Relaxed structures: Ba3Sr4O7

In Ba3Sr4O7, one O atom in 14 (site 4 of 4) was replaced by P, S or Se. All runs used one cell of 28 atoms, in which the atoms and the lattice relaxed.

Ba3Sr4O7 (Immm), relaxed in r2SCAN+D3(BJ):
{"group": "Immm", "cell": {"a": 3.748, "b": 5.316, "c": 26.362}, "sites": [["Ba", "2a", 0, 0, 0], ["Ba", "4i", 0, 0, 0.1453], ["O", "2d", 0, 0.5, 0], ["O", "4j", 0, 0.5, 0.1403], ["O", "4j", 0, 0.5, 0.2778], ["O", "4j", 0, 0.5, 0.4264], ["Sr", "4i", 0, 0, 0.2853], ["Sr", "4i", 0, 0, 0.4283]]}

P substituting for O (site 4 of 4) in Ba3Sr4O7 (Immm), 1 in 14, spin-polarized, relaxed in HSE06:
28
Lattice="-3.8212 -5.3532 0 -3.8213 5.3532 0 1.9106 -2.6766 -13.5904" pbc="T T T"
O -1.911 -5.353 -13.438
O -1.911 0 -13.386
Sr -3.815 -5.354 -11.598
O -3.821 -2.677 -11.614
O 0 -2.677 -11.607
Sr -3.828 0.001 -11.598
O -1.911 -5.353 -9.764
Ba -1.913 -2.674 -9.777
O -1.911 0 -9.755
Ba -1.909 2.674 -9.777
Sr -3.82 0.005 -7.802
Sr -0.001 -0.005 -7.802
O -3.821 -2.677 -7.676
O 0 -2.677 -7.733
Sr -1.886 -2.677 -6.165
Sr -1.935 2.677 -6.165
O -5.732 0 -6.137
O -1.911 0 -6.136
Ba -3.822 -5.088 -3.914
Ba -3.821 -0.265 -3.914
P -3.821 2.677 -3.865
O -3.821 -2.677 -3.432
O -5.732 0 -1.903
O -1.911 0 -1.904
Sr -5.633 -2.676 -1.703
Sr -2.009 -2.677 -1.703
Ba -3.821 0.053 0.001
Ba -3.821 5.301 0.001

P substituting for O (site 4 of 4) in Ba3Sr4O7 (Immm), 1 in 14, spin-polarized, relaxed in PBEsol:
28
Lattice="-3.7923 -5.3083 0 -3.7923 5.3083 0 1.8962 -2.6542 -13.4794" pbc="T T T"
O -1.896 -5.308 -13.322
O -1.896 0 -13.271
Sr -3.786 -5.31 -11.504
O -3.792 -2.654 -11.524
O 0 -2.654 -11.516
Sr -3.799 0.002 -11.504
O -1.896 -5.308 -9.678
Ba -5.685 -2.657 -9.69
Ba -1.899 -2.652 -9.69
O -1.896 0 -9.671
O 0 -2.654 -7.659
Sr -3.792 0.006 -7.743
Sr -0.001 -0.006 -7.743
O -3.792 -2.654 -7.618
Sr -1.876 -2.655 -6.095
O -5.688 0 -6.08
O -1.896 0 -6.079
Sr -1.916 2.655 -6.095
Ba -3.793 -5.056 -3.9
Ba -3.792 -0.252 -3.9
P -3.792 2.654 -3.82
O -3.792 -2.654 -3.418
O -5.688 0 -1.899
O -1.896 0 -1.901
Sr -5.596 -2.654 -1.691
Sr -1.989 -2.654 -1.691
Ba -3.792 0.05 -0.005
Ba -3.792 5.258 -0.005

P substituting for O (site 4 of 4) in Ba3Sr4O7 (Immm), 1 in 14, spin-polarized, relaxed in r2SCAN:
28
Lattice="-3.8259 -5.3622 0 -3.8259 5.3622 0 1.913 -2.6811 -13.6045" pbc="T T T"
O -1.913 -5.362 -13.445
O -1.913 0 -13.398
Sr -3.82 -5.364 -11.609
O -3.826 -2.681 -11.629
O 0 -2.681 -11.621
Sr -3.832 0.002 -11.609
O -1.913 -5.362 -9.77
Ba -5.736 -2.683 -9.78
Ba -1.916 -2.679 -9.78
O -1.913 0 -9.763
Sr -3.825 0.007 -7.816
Sr -0.001 -0.007 -7.816
O -3.826 -2.681 -7.686
O 0 -2.681 -7.735
Sr -1.893 -2.682 -6.16
Sr -1.933 2.682 -6.16
O -5.739 0 -6.146
O -1.913 0 -6.145
Ba -3.826 -5.099 -3.931
Ba -3.826 -0.263 -3.931
P -3.826 2.681 -3.861
O -3.826 -2.681 -3.442
O -5.739 0 -1.911
O -1.913 0 -1.912
Sr -5.643 -2.681 -1.701
Sr -2.009 -2.681 -1.701
Ba -3.826 0.05 -0.001
Ba -3.826 5.312 -0.001

P substituting for O (site 4 of 4) in Ba3Sr4O7 (Immm), 1 in 14, spin-polarized, relaxed in r2SCAN+D3(BJ):
28
Lattice="-3.8092 -5.343 0 -3.8092 5.343 0 1.9046 -2.6715 -13.5315" pbc="T T T"
O -1.905 -5.343 -13.374
O -1.905 0 -13.329
O -3.809 -2.672 -11.568
O 0 -2.671 -11.56
Sr -3.803 -5.345 -11.546
Sr -3.815 0.002 -11.546
O -1.905 -5.343 -9.714
Ba -5.71 -2.673 -9.72
Ba -1.909 -2.67 -9.72
O -1.905 0 -9.708
Sr -3.809 0.012 -7.775
Sr -0.001 -0.012 -7.775
O 0 -2.671 -7.685
O -3.809 -2.672 -7.646
Sr -1.894 -2.672 -6.112
O -5.714 0 -6.105
O -1.905 0 -6.104
Sr -1.915 2.672 -6.112
Ba -3.81 -5.087 -3.92
Ba -3.809 -0.256 -3.92
P -3.809 2.671 -3.834
O -3.809 -2.672 -3.455
O -5.714 0 -1.907
O -1.905 0 -1.909
Sr -5.616 -2.671 -1.694
Sr -2.002 -2.672 -1.694
Ba -3.809 0.051 -0.004
Ba -3.809 5.292 -0.004

S substituting for O (site 4 of 4) in Ba3Sr4O7 (Immm), 1 in 14, relaxed in HSE06:
28
Lattice="-3.7945 -5.4133 0 -3.7945 5.4133 0 1.8972 -2.7067 -13.4362" pbc="T T T"
O -1.897 -5.413 -13.328
O -1.897 0 -13.296
Sr -3.788 -5.415 -11.477
O -3.794 -2.707 -11.468
O 0 -2.707 -11.461
Sr -3.801 0.002 -11.477
O -1.897 -5.413 -9.654
Ba -5.689 -2.709 -9.637
Ba -1.9 -2.704 -9.637
O -1.897 0 -9.65
Sr -3.794 0.01 -7.703
Sr 0 -0.01 -7.703
O 0 -2.707 -7.586
O -3.794 -2.707 -7.546
Sr -1.883 -2.707 -6.008
O -5.692 0 -6.04
O -1.897 0 -6.04
Sr -1.911 2.707 -6.008
Ba -3.795 -5.165 -3.899
Ba -3.794 -0.248 -3.899
S -3.794 2.707 -3.812
O -3.794 -2.707 -3.487
O -5.692 0 -1.894
O -1.897 0 -1.895
Sr -5.606 -2.707 -1.738
Sr -1.983 -2.707 -1.738
Ba -3.795 0.047 -0.012
Ba -3.794 5.366 -0.012

S substituting for O (site 4 of 4) in Ba3Sr4O7 (Immm), 1 in 14, relaxed in PBEsol:
28
Lattice="-3.7684 -5.3657 0 -3.7684 5.3658 0 1.8842 -2.6829 -13.3483" pbc="T T T"
O -1.884 -5.366 -13.223
O -1.884 0 -13.195
Sr -3.762 -5.367 -11.406
O -3.768 -2.683 -11.397
O 0 -2.683 -11.389
Sr -3.774 0.002 -11.406
O -1.884 -5.366 -9.584
Ba -5.649 -2.685 -9.577
Ba -1.888 -2.681 -9.577
O -1.884 0 -9.58
Sr -3.768 0.007 -7.663
Sr 0 -0.007 -7.663
O -3.768 -2.683 -7.496
O 0 -2.683 -7.53
Sr -1.867 -2.683 -5.965
O -5.653 0 -5.999
O -1.884 0 -5.998
Sr -1.901 2.683 -5.965
Ba -3.769 -5.117 -3.891
Ba -3.768 -0.249 -3.891
S -3.768 2.683 -3.777
O -3.768 -2.683 -3.422
O -5.653 0 -1.894
O -1.884 0 -1.895
Sr -5.57 -2.683 -1.724
Sr -1.967 -2.683 -1.724
Ba -3.768 0.044 -0.023
Ba -3.768 5.322 -0.023

S substituting for O (site 4 of 4) in Ba3Sr4O7 (Immm), 1 in 14, relaxed in r2SCAN:
28
Lattice="-3.8006 -5.4193 0 -3.8006 5.4193 0 1.9003 -2.7096 -13.4606" pbc="T T T"
O -1.9 -5.419 -13.342
O -1.9 0 -13.315
Sr -3.795 -5.421 -11.5
O -3.801 -2.71 -11.491
O 0 -2.71 -11.484
Sr -3.806 0.002 -11.5
O -1.9 -5.419 -9.668
Ba -5.697 -2.712 -9.65
Ba -1.904 -2.708 -9.65
O -1.9 0 -9.665
Sr -3.8 0.011 -7.725
Sr 0 -0.011 -7.725
O -3.801 -2.71 -7.558
O 0 -2.71 -7.594
O -5.701 0 -6.056
O -1.9 0 -6.056
Sr -1.888 -2.71 -6.013
Sr -1.912 2.71 -6.013
Ba -3.801 -5.168 -3.918
Ba -3.8 -0.251 -3.918
S -3.801 2.71 -3.812
O -3.801 -2.71 -3.48
O -5.701 0 -1.905
O -1.9 0 -1.906
Sr -5.616 -2.709 -1.737
Sr -1.985 -2.71 -1.737
Ba -3.801 0.045 -0.015
Ba -3.801 5.375 -0.015

S substituting for O (site 4 of 4) in Ba3Sr4O7 (Immm), 1 in 14, relaxed in r2SCAN+D3(BJ):
28
Lattice="-3.7845 -5.3978 0 -3.7845 5.3978 0 1.8923 -2.6989 -13.3991" pbc="T T T"
O -1.892 -5.398 -13.279
O -1.892 0 -13.258
Sr -3.779 -5.4 -11.447
O -3.785 -2.699 -11.44
O 0 -2.699 -11.433
Sr -3.79 0.002 -11.447
O -1.892 -5.398 -9.622
Ba -5.673 -2.701 -9.601
Ba -1.896 -2.697 -9.601
O -1.892 0 -9.62
Sr -3.784 0.014 -7.692
Sr 0 -0.014 -7.692
O 0 -2.699 -7.554
O -3.785 -2.699 -7.525
Sr -1.886 -2.699 -5.975
O -5.677 0 -6.027
O -1.892 0 -6.026
Sr -1.899 2.699 -5.975
Ba -3.785 -5.15 -3.907
Ba -3.784 -0.248 -3.907
S -3.785 2.699 -3.79
O -3.785 -2.699 -3.478
O -5.677 0 -1.901
O -1.892 0 -1.902
Sr -5.592 -2.699 -1.728
Sr -1.977 -2.699 -1.728
Ba -3.784 0.044 -0.016
Ba -3.785 5.354 -0.016

Se substituting for O (site 4 of 4) in Ba3Sr4O7 (Immm), 1 in 14, relaxed in HSE06:
28
Lattice="-3.8068 -5.4162 0 -3.8069 5.4162 0 1.9034 -2.7081 -13.5742" pbc="T T T"
O -1.903 -5.416 -13.406
O -1.903 0 -13.384
Sr -3.799 -5.417 -11.588
O -3.807 -2.708 -11.589
O 0 -2.708 -11.581
Sr -3.814 0.001 -11.588
O -1.903 -5.416 -9.752
Ba -1.905 -2.705 -9.781
Ba -1.902 2.705 -9.781
O -1.903 0 -9.747
Sr -3.806 -0.001 -7.806
Sr 0 0.001 -7.806
O 0 -2.708 -7.717
O -3.807 -2.708 -7.649
Sr -1.867 -2.709 -6.173
Sr -1.94 2.709 -6.173
O -5.71 0 -6.145
O -1.903 0 -6.144
Ba -3.807 -5.095 -3.934
Ba -3.807 -0.321 -3.934
Se -3.807 2.708 -3.86
O -3.807 -2.708 -3.336
O -5.71 0 -1.882
O -1.903 0 -1.883
Sr -5.615 -2.708 -1.681
Sr -1.999 -2.708 -1.681
Ba -3.807 0.051 -0.018
Ba -3.807 5.365 -0.018

Se substituting for O (site 4 of 4) in Ba3Sr4O7 (Immm), 1 in 14, relaxed in PBEsol:
28
Lattice="-3.7796 -5.3685 0 -3.7797 5.3686 0 1.8899 -2.6843 -13.4721" pbc="T T T"
O -1.89 -5.369 -13.291
O -1.89 0 -13.27
Sr -3.773 -5.37 -11.503
O -3.78 -2.684 -11.508
O 0 -2.684 -11.499
Sr -3.786 0.001 -11.503
O -1.89 -5.369 -9.667
Ba -5.667 -2.687 -9.708
Ba -1.892 -2.682 -9.708
O -1.89 0 -9.663
Sr -3.78 -5.367 -7.755
Sr -3.779 -0.002 -7.755
O 0 -2.684 -7.651
O -3.78 -2.684 -7.595
Sr -1.855 -2.685 -6.116
O -5.669 0 -6.089
O -1.89 0 -6.089
Sr -1.924 2.685 -6.116
Ba -3.78 -5.049 -3.926
Ba -3.779 -0.32 -3.926
Se -3.78 2.684 -3.82
O -3.78 -2.684 -3.288
O -5.669 0 -1.883
O -1.89 0 -1.885
Sr -5.577 -2.684 -1.667
Sr -1.982 -2.684 -1.667
Ba -3.78 0.048 -0.031
Ba -3.78 5.321 -0.031

Se substituting for O (site 4 of 4) in Ba3Sr4O7 (Immm), 1 in 14, relaxed in r2SCAN:
28
Lattice="-3.8124 -5.4216 0 -3.8124 5.4217 0 1.9062 -2.7108 -13.5918" pbc="T T T"
O -1.906 -5.422 -13.414
O -1.906 0 -13.396
Sr -3.806 -5.423 -11.604
O -3.812 -2.711 -11.609
O 0 -2.711 -11.6
Sr -3.819 0.002 -11.604
O -1.906 -5.422 -9.758
Ba -5.716 -2.713 -9.789
Ba -1.909 -2.709 -9.789
O -1.906 0 -9.755
Sr -3.812 0.001 -7.823
Sr 0 -0.001 -7.823
O -3.812 -2.711 -7.659
O 0 -2.711 -7.721
Sr -1.873 -2.711 -6.172
O -5.719 0 -6.154
O -1.906 0 -6.153
Sr -1.939 2.711 -6.172
Ba -3.813 -5.098 -3.954
Ba -3.812 -0.323 -3.954
Se -3.812 2.711 -3.859
O -3.812 -2.711 -3.332
O -5.719 0 -1.894
O -1.906 0 -1.896
Sr -5.625 -2.711 -1.68
Sr -1.999 -2.711 -1.68
Ba -3.813 0.048 -0.023
Ba -3.812 5.374 -0.023

Se substituting for O (site 4 of 4) in Ba3Sr4O7 (Immm), 1 in 14, relaxed in r2SCAN+D3(BJ):
28
Lattice="-3.7962 -5.4004 0 -3.7963 5.4005 0 1.8981 -2.7002 -13.5232" pbc="T T T"
O -1.898 -5.4 -13.345
O -1.898 0 -13.33
O -3.796 -2.7 -11.552
Sr -3.79 -5.402 -11.545
O 0 -2.7 -11.543
Sr -3.803 0.002 -11.545
O -1.898 -5.4 -9.705
Ba -5.691 -2.702 -9.734
Ba -1.902 -2.698 -9.734
O -1.898 0 -9.703
Sr -3.796 0.004 -7.785
Sr 0 -0.004 -7.785
O 0 -2.7 -7.675
O -3.796 -2.7 -7.621
Sr -1.871 -2.701 -6.128
O -5.694 0 -6.118
O -1.898 0 -6.117
Sr -1.925 2.701 -6.128
Ba -3.797 -5.081 -3.944
Ba -3.796 -0.32 -3.944
Se -3.796 2.7 -3.833
O -3.796 -2.7 -3.332
O -5.694 0 -1.892
O -1.898 0 -1.894
Sr -5.601 -2.7 -1.672
Sr -1.992 -2.701 -1.672
Ba -3.796 0.048 -0.026
Ba -3.796 5.353 -0.026
